Relaxed structures: Fe2O3

In Fe2O3, every Fe atom was replaced by Mn, Co or Ru. Each began in the structure of Fe2O3, and the atoms and the lattice relaxed within its symmetry.

Mn2O3 (Cmcm), spin-polarized, relaxed in r2SCAN (VASP):
{"group": "Cmcm", "cell": {"a": 2.853, "b": 9.439, "c": 7.041}, "sites": [["Mn", "4a", 0, 0, 0], ["Mn", "4c", 0, 0.2547, 0.75], ["O", "4c", 0, 0.0839, 0.25], ["O", "8f", 0, 0.3703, 0.0619]]}

Mn2O3 (Cmcm), spin-polarized, relaxed in PBEsol (VASP):
{"group": "Cmcm", "cell": {"a": 2.805, "b": 9.303, "c": 7.008}, "sites": [["Mn", "4a", 0, 0, 0], ["Mn", "4c", 0, 0.2506, 0.75], ["O", "4c", 0, 0.0908, 0.25], ["O", "8f", 0, 0.3678, 0.0676]]}

Co2O3 (Cmcm), spin-polarized, not the ground state, unstable to distortion according to a learned potential, relaxed in r2SCAN (VASP):
{"group": "Cmcm", "cell": {"a": 2.823, "b": 9.117, "c": 6.604}, "sites": [["Co", "4a", 0, 0, 0], ["Co", "4c", 0, 0.262, 0.75], ["O", "4c", 0, 0.0893, 0.25], ["O", "8f", 0, 0.3629, 0.0527]]}

Co2O3 (Cmcm), spin-polarized, not the ground state, unstable to distortion according to a learned potential, relaxed in PBEsol (VASP):
{"group": "Cmcm", "cell": {"a": 2.752, "b": 9.2, "c": 6.619}, "sites": [["Co", "4a", 0, 0, 0], ["Co", "4c", 0, 0.2629, 0.75], ["O", "4c", 0, 0.0868, 0.25], ["O", "8f", 0, 0.3633, 0.0516]]}

Ru2O3 (Cmcm), unstable to distortion according to a learned potential, relaxed in PBEsol (VASP):
{"group": "Cmcm", "cell": {"a": 3.313, "b": 8.845, "c": 6.996}, "sites": [["O", "4c", 0, 0.1109, 0.25], ["O", "8f", 0, 0.3628, 0.008], ["Ru", "4a", 0, 0, 0], ["Ru", "4c", 0, 0.2658, 0.75]]}

Ru2O3 (Cmcm), held on the lattice of Fe2O3, relaxed in r2SCAN (VASP):
{"group": "Cmcm", "cell": {"a": 2.833, "b": 9.403, "c": 7.204}, "sites": [["O", "4c", 0, 0.1146, 0.25], ["O", "8f", 0, 0.3501, 0.0619], ["Ru", "4a", 0, 0, 0], ["Ru", "4c", 0, 0.2109, 0.75]]}

Ru2O3 (Cmcm), held on the lattice of Fe2O3, relaxed in PBEsol (VASP):
{"group": "Cmcm", "cell": {"a": 2.749, "b": 9.157, "c": 6.818}, "sites": [["O", "4c", 0, 0.1105, 0.25], ["O", "8f", 0, 0.3464, 0.0493], ["Ru", "4a", 0, 0, 0], ["Ru", "4c", 0, 0.21, 0.75]]}
